Relaxed structures: ScIr2NiB

One point defect at a time was put into ScIr2NiB: Sc vacancy; Ni-on-Ir antisite. The perfect cell has 30 atoms. Its lattice was held, and the atoms relaxed.

A neutral Sc vacancy in ScIr2NiB (P4/mmm), 30-atom cell, relaxed in r2SCAN:
{"group": "C2/m", "cell": {"a": 11.346, "b": 8.222, "c": 8.833, "beta": 105.82}, "sites": [["B", "4e", 0.25, 0.25, 0], ["B", "8j", 0.0831, 0.2488, 0.3308], ["Ir", "4f", 0.25, 0.25, 0.5], ["Ir", "4i", 0.0832, 0, 0.3351], ["Ir", "4i", 0.084, 0.5, 0.3351], ["Ir", "4i", 0.2488, 0.5, 0.004], ["Ir", "8j", 0.0847, 0.2504, 0.831], ["Ni", "4h", 0, 0.2506, 0.5], ["Ni", "8j", 0.1664, 0.2496, 0.1655], ["Sc", "2b", 0, 0.5, 0], ["Sc", "4i", 0.1659, 0, 0.6645], ["Sc", "4i", 0.1671, 0.5, 0.6714]]}

A neutral Sc vacancy in ScIr2NiB (P4/mmm), 30-atom cell, relaxed in PBEsol:
{"group": "C2/m", "cell": {"a": 11.298, "b": 8.189, "c": 8.795, "beta": 105.8}, "sites": [["B", "4e", 0.25, 0.25, 0], ["B", "8j", 0.083, 0.2489, 0.3312], ["Ir", "4f", 0.25, 0.25, 0.5], ["Ir", "4i", 0.0837, 0, 0.3338], ["Ir", "4i", 0.0844, 0.5, 0.3347], ["Ir", "4i", 0.2496, 0.5, 0.0031], ["Ir", "8j", 0.0841, 0.25, 0.8322], ["Ni", "4h", 0, 0.2505, 0.5], ["Ni", "8j", 0.167, 0.2502, 0.1662], ["Sc", "2b", 0, 0.5, 0], ["Sc", "4i", 0.1655, 0, 0.6647], ["Sc", "4i", 0.1667, 0.5, 0.6713]]}

A neutral Ni-on-Ir antisite in ScIr2NiB (P4/mmm), 30-atom cell, relaxed in r2SCAN:
{"group": "C2/m", "cell": {"a": 11.346, "b": 8.222, "c": 8.833, "beta": 105.82}, "sites": [["B", "2c", 0, 0, 0.5], ["B", "2d", 0, 0.5, 0.5], ["B", "4i", 0.1576, 0.5, 0.1583], ["B", "4i", 0.1666, 0, 0.1662], ["Ir", "2a", 0, 0, 0], ["Ir", "4h", 0, 0.2498, 0.5], ["Ir", "4i", 0.1655, 0.5, 0.6701], ["Ir", "4i", 0.1687, 0, 0.6702], ["Ir", "8j", 0.1663, 0.252, 0.1645], ["Ni", "2b", 0, 0.5, 0], ["Ni", "4i", 0.0834, 0, 0.3328], ["Ni", "4i", 0.0874, 0.5, 0.3368], ["Ni", "4i", 0.2467, 0, 0.9958], ["Sc", "4f", 0.25, 0.25, 0.5], ["Sc", "8j", 0.0827, 0.2499, 0.8331]]}

A neutral Ni-on-Ir antisite in ScIr2NiB (P4/mmm), 30-atom cell, relaxed in PBEsol:
{"group": "C2/m", "cell": {"a": 11.298, "b": 8.189, "c": 8.795, "beta": 105.8}, "sites": [["B", "2c", 0, 0, 0.5], ["B", "2d", 0, 0.5, 0.5], ["B", "4i", 0.1576, 0.5, 0.1583], ["B", "4i", 0.1666, 0, 0.1662], ["Ir", "2a", 0, 0, 0], ["Ir", "4h", 0, 0.2498, 0.5], ["Ir", "4i", 0.1657, 0.5, 0.6695], ["Ir", "4i", 0.1687, 0, 0.6705], ["Ir", "8j", 0.1668, 0.2518, 0.1648], ["Ni", "2b", 0, 0.5, 0], ["Ni", "4i", 0.0833, 0, 0.3328], ["Ni", "4i", 0.0872, 0.5, 0.3365], ["Ni", "4i", 0.2468, 0, 0.996], ["Sc", "4f", 0.25, 0.25, 0.5], ["Sc", "8j", 0.0825, 0.2504, 0.8333]]}
